Relaxed structures: Zn3S2Se

One point defect at a time was put into Zn3S2Se: S-on-Se antisite; O interstitial. The perfect cell has 30 atoms. Its lattice was held, and the atoms relaxed.

Zn3S2Se (I-4m2), relaxed in HSE06 (our DFT code):
{"group": "I-4m2", "cell": {"a": 3.902, "c": 16.539}, "sites": [["S", "4f", 0, 0.5, 0.5804], ["Se", "2c", 0, 0.5, 0.25], ["Zn", "2a", 0, 0, 0], ["Zn", "4e", 0, 0, 0.3391]]}

Zn3S2Se (I-4m2), relaxed in GAM (VASP):
{"group": "I-4m2", "cell": {"a": 3.967, "c": 16.816}, "sites": [["S", "4f", 0, 0.5, 0.5801], ["Se", "2c", 0, 0.5, 0.25], ["Zn", "2a", 0, 0, 0], ["Zn", "4e", 0, 0, 0.3396]]}

A neutral S-on-Se antisite in Zn3S2Se (I-4m2), 30-atom cell, relaxed in HSE06 (our DFT code):
{"group": "I-4", "cell": {"a": 8.725, "c": 16.539}, "sites": [["S", "2d", 0, 0.5, 0.75], ["S", "4f", 0, 0.5, 0.0806], ["S", "8g", 0.0987, 0.799, 0.9189], ["S", "8g", 0.0987, 0.7982, 0.5811], ["Se", "8g", 0.103, 0.8005, 0.2501], ["Zn", "2a", 0, 0, 0], ["Zn", "4e", 0, 0, 0.3391], ["Zn", "8g", 0.0967, 0.3072, 0.8361], ["Zn", "8g", 0.0986, 0.2989, 0.1609], ["Zn", "8g", 0.1015, 0.2994, 0.4995]]}

A neutral S-on-Se antisite in Zn3S2Se (I-4m2), 30-atom cell, relaxed in PBEsol (our DFT code):
{"group": "I-4", "cell": {"a": 8.625, "c": 16.308}, "sites": [["S", "2d", 0, 0.5, 0.75], ["S", "4f", 0, 0.5, 0.0805], ["S", "8g", 0.0985, 0.7989, 0.9189], ["S", "8g", 0.0987, 0.7982, 0.581], ["Se", "8g", 0.1031, 0.8005, 0.25], ["Zn", "2a", 0, 0, 0], ["Zn", "4e", 0, 0, 0.3394], ["Zn", "8g", 0.0966, 0.3076, 0.8363], ["Zn", "8g", 0.0985, 0.2989, 0.1606], ["Zn", "8g", 0.1016, 0.2994, 0.4994]]}

A neutral S-on-Se antisite in Zn3S2Se (I-4m2), 30-atom cell, relaxed in r2SCAN (our DFT code):
{"group": "I-4", "cell": {"a": 8.671, "c": 16.426}, "sites": [["S", "2d", 0, 0.5, 0.75], ["S", "4f", 0, 0.5, 0.0806], ["S", "8g", 0.0986, 0.7989, 0.9189], ["S", "8g", 0.0987, 0.7982, 0.5811], ["Se", "8g", 0.1031, 0.8005, 0.2501], ["Zn", "2a", 0, 0, 0], ["Zn", "4e", 0, 0, 0.3392], ["Zn", "8g", 0.0966, 0.3075, 0.8362], ["Zn", "8g", 0.0985, 0.2989, 0.1608], ["Zn", "8g", 0.1015, 0.2994, 0.4994]]}

A neutral S-on-Se antisite in Zn3S2Se (I-4m2), 30-atom cell, relaxed in GAM (VASP):
{"group": "I-4", "cell": {"a": 8.871, "c": 16.816}, "sites": [["S", "2d", 0, 0.5, 0.75], ["S", "4f", 0, 0.5, 0.0803], ["S", "8g", 0.0987, 0.7988, 0.9191], ["S", "8g", 0.0987, 0.7982, 0.5808], ["Se", "8g", 0.1031, 0.8006, 0.2501], ["Zn", "2a", 0, 0, 0], ["Zn", "4e", 0, 0, 0.3397], ["Zn", "8g", 0.0966, 0.3076, 0.8363], ["Zn", "8g", 0.0987, 0.2989, 0.1604], ["Zn", "8g", 0.1013, 0.2996, 0.4996]]}

A neutral S-on-Se antisite in Zn3S2Se (I-4m2), 30-atom cell, relaxed in r2SCAN+D3(BJ)-ATM (our DFT code):
{"group": "I-4", "cell": {"a": 8.64, "c": 16.361}, "sites": [["S", "2d", 0, 0.5, 0.75], ["S", "4f", 0, 0.5, 0.0806], ["S", "8g", 0.0986, 0.7989, 0.9189], ["S", "8g", 0.0987, 0.7982, 0.5811], ["Se", "8g", 0.1032, 0.8005, 0.25], ["Zn", "2a", 0, 0, 0], ["Zn", "4e", 0, 0, 0.3392], ["Zn", "8g", 0.0966, 0.3075, 0.8363], ["Zn", "8g", 0.0985, 0.2988, 0.1607], ["Zn", "8g", 0.1016, 0.2994, 0.4994]]}

A neutral O interstitial in Zn3S2Se (I-4m2), 30-atom cell, relaxed in HSE06 (our DFT code):
31
Lattice="-7.8043 -3.9021 0 -3.9021 7.8043 0 -1.9511 -5.8532 -8.2693" pbc="T T T"
Zn -9.748 -9.657 -8.243
Zn -5.797 -2.039 -8.142
S -3.963 -5.89 -7.039
S -7.825 -5.83 -6.978
S -11.682 -1.907 -6.959
S -7.815 -1.928 -6.958
S -3.848 -1.972 -6.876
Zn -3.974 -3.985 -5.683
Zn -7.855 -3.894 -5.656
Zn -11.735 0.044 -5.637
Zn -7.841 0.02 -5.639
Zn -3.949 0.043 -5.644
Se -5.939 3.846 -4.273
Se -5.909 -3.891 -4.19
Se -9.802 -3.833 -4.182
Se -9.792 0.042 -4.156
Se -5.897 0.042 -4.17
Zn -2.338 -1.949 -2.938
Zn -9.815 -1.904 -2.681
Zn -6.002 -1.928 -2.736
Zn -9.667 1.991 -2.703
Zn -5.843 2.011 -2.688
O -4.919 5.275 -1.694
S -7.888 -1.908 -1.354
S -4.098 -1.932 -1.405
S -7.763 1.986 -1.342
S -3.923 1.985 -1.341
S -11.372 1.957 -1.086
Zn -3.962 -0.002 -0.089
Zn -7.786 3.958 -0.058
Zn -7.823 0.032 -0.021

A neutral O interstitial in Zn3S2Se (I-4m2), 30-atom cell, relaxed in PBEsol (our DFT code):
31
Lattice="-7.7146 -3.8573 0 -3.8573 7.7146 0 -1.9287 -5.786 -8.1541" pbc="T T T"
Zn -9.64 -9.546 -8.137
Zn -5.723 -2.019 -8.01
S -7.733 -5.764 -6.884
S -3.919 -5.828 -6.949
S -11.548 -1.887 -6.869
S -7.726 -1.901 -6.858
S -3.793 -1.95 -6.771
Zn -3.932 -3.949 -5.613
Zn -7.764 -3.849 -5.585
Zn -11.601 0.042 -5.567
Zn -7.754 0.024 -5.558
Zn -3.902 0.044 -5.568
Se -5.872 3.799 -4.217
Se -9.685 -3.78 -4.122
Se -5.841 -3.845 -4.133
Se -5.827 0.048 -4.11
Se -9.684 0.05 -4.095
Zn -2.322 -1.922 -2.908
Zn -5.936 -1.904 -2.699
Zn -9.557 1.977 -2.651
Zn -9.703 -1.873 -2.638
Zn -5.77 1.993 -2.642
O -4.872 5.159 -1.678
S -4.052 -1.91 -1.387
S -7.797 -1.881 -1.334
S -7.669 1.966 -1.32
S -3.876 1.966 -1.316
S -3.526 5.786 -1.061
Zn -3.917 -0.002 -0.092
Zn -7.693 3.915 -0.057
Zn -7.731 0.036 -0.022

A neutral O interstitial in Zn3S2Se (I-4m2), 30-atom cell, relaxed in r2SCAN (our DFT code):
31
Lattice="-7.7555 -3.8777 0 -3.8777 7.7555 0 -1.9389 -5.8166 -8.2131" pbc="T T T"
Zn -9.688 -9.591 -8.191
Zn -5.767 -2.025 -8.088
S -3.938 -5.855 -6.997
S -7.776 -5.793 -6.933
S -11.608 -1.896 -6.911
S -7.769 -1.914 -6.908
S -3.825 -1.959 -6.832
Zn -3.949 -3.961 -5.653
Zn -7.805 -3.87 -5.62
Zn -11.66 0.045 -5.603
Zn -7.794 0.023 -5.6
Zn -3.92 0.04 -5.606
Se -5.869 -3.865 -4.165
Se -5.901 3.821 -4.247
Se -9.734 -3.815 -4.145
Se -9.733 0.045 -4.125
Se -5.858 0.043 -4.143
Zn -2.325 -1.944 -2.915
Zn -9.753 -1.89 -2.661
Zn -5.965 -1.916 -2.719
Zn -9.609 1.984 -2.681
Zn -5.804 1.999 -2.669
O -4.898 5.209 -1.665
S -4.074 -1.921 -1.394
S -7.837 -1.891 -1.345
S -7.713 1.977 -1.334
S -3.898 1.973 -1.332
S -11.295 1.955 -1.076
Zn -3.937 -0.002 -0.091
Zn -7.737 3.935 -0.056
Zn -7.775 0.038 -0.023

A neutral O interstitial in Zn3S2Se (I-4m2), 30-atom cell, relaxed in GAM (VASP):
31
Lattice="-7.9348 -3.9674 0 -3.9674 7.9348 0 -1.9837 -5.9511 -8.408" pbc="T T T"
Zn -9.918 -9.821 -8.39
Zn -5.91 -2.084 -8.286
S -4.028 -5.981 -7.155
S -7.961 -5.929 -7.1
S -7.95 -1.966 -7.081
S -11.887 -1.936 -7.082
S -3.929 -2.004 -7.013
Zn -7.979 -3.966 -5.753
Zn -4.029 -4.04 -5.782
Zn -11.935 0.045 -5.736
Zn -7.972 0.019 -5.745
Zn -4.017 0.047 -5.75
Se -6.005 -3.956 -4.257
Se -9.97 -3.899 -4.255
Se -6.04 3.921 -4.335
Se -9.957 0.041 -4.226
Se -5.997 0.039 -4.243
Zn -2.376 -1.97 -2.976
Zn -6.09 -1.959 -2.764
Zn -9.975 -1.935 -2.716
Zn -9.829 2.024 -2.737
Zn -5.945 2.045 -2.725
O -4.971 5.359 -1.731
S -4.155 -1.963 -1.418
S -8.014 -1.939 -1.373
S -7.892 2.019 -1.36
S -3.988 2.008 -1.362
S -3.633 5.96 -1.108
Zn -4.024 -0.003 -0.082
Zn -7.923 4.019 -0.057
Zn -7.957 0.032 -0.02

A neutral O interstitial in Zn3S2Se (I-4m2), 30-atom cell, relaxed in r2SCAN+D3(BJ)-ATM (our DFT code):
31
Lattice="-7.728 -3.864 0 -3.864 7.728 0 -1.932 -5.796 -8.1803" pbc="T T T"
Zn -9.654 -9.556 -8.159
Zn -5.747 -2.018 -8.053
S -3.924 -5.837 -6.971
S -7.748 -5.772 -6.907
S -11.566 -1.89 -6.884
S -7.742 -1.907 -6.878
S -3.81 -1.952 -6.803
Zn -7.777 -3.857 -5.598
Zn -3.935 -3.949 -5.633
Zn -11.618 0.045 -5.583
Zn -7.766 0.024 -5.577
Zn -3.903 0.04 -5.582
Se -5.848 -3.851 -4.15
Se -5.879 3.806 -4.232
Se -9.697 -3.802 -4.126
Se -9.699 0.045 -4.109
Se -5.836 0.044 -4.126
Zn -2.319 -1.939 -2.903
Zn -5.947 -1.909 -2.71
Zn -9.576 1.978 -2.672
Zn -5.782 1.993 -2.657
Zn -9.719 -1.883 -2.65
O -4.884 5.181 -1.651
S -4.062 -1.915 -1.389
S -7.81 -1.882 -1.339
S -7.685 1.972 -1.33
S -3.884 1.967 -1.326
S -11.254 1.949 -1.07
Zn -3.924 -0.002 -0.092
Zn -7.708 3.922 -0.055
Zn -7.748 0.04 -0.024
